Orthorhombic Y2GaCd2As from first principles

Y2GaCd2As was built from Y2GaSn2Bi (Amm2; itself made from YAlGe by substitution) by replacing Bi by As, then replacing Sn by Cd.

How was it computed?
The geometry is from PBE (VASP, 450 eV cutoff) under symmetry constraints.

Computing times, on virtual CPUs of a shared server
Method | k-points | One run
PBE (VASP) | 6×9×9 | 3.6 min on 1 CPU
One run is the wall time to compute the 6-atom cell from scratch, at fixed geometry with those k-points, plus any analysis of its bands, orbitals and charges, which differs between methods.

The cell's proportions changed by 32% as it relaxed. The density of states is a broadened average over interpolated bands, and can be 20% or more from the value at the Fermi level itself. The orbitals' densities at the program's own Fermi level add up to more than the PBE density of states. Two such values in three are over 10% too low, and some by half.

Where are the atoms?
The crystal is orthorhombic (Amm2). Its primitive cell in POSCAR format:
Y2GaCd2As
1.0
6.0016 0 0
0 2.4974 4.5805
0 -2.4974 4.5805
Ga Y Cd As
1 2 2 1
Direct
0 0.3415 0.3415
0 0.6737 0.6737
0.5 0.331 0.331
0.7509 0.0011 0.0011
0.2491 0.0011 0.0011
0.5 0.6518 0.6518

What does the calculation predict?
Property | PBE
Formation energy (eV/atom) | −0.578
Volume per atom (Å³) | 22.89
Density of states at E_F (states/eV per atom) | 0.34

It has no band gap in PBE. The machine-learned potential PET-MAD-S 1.6 has no result, as it relaxes the crystal to another structure.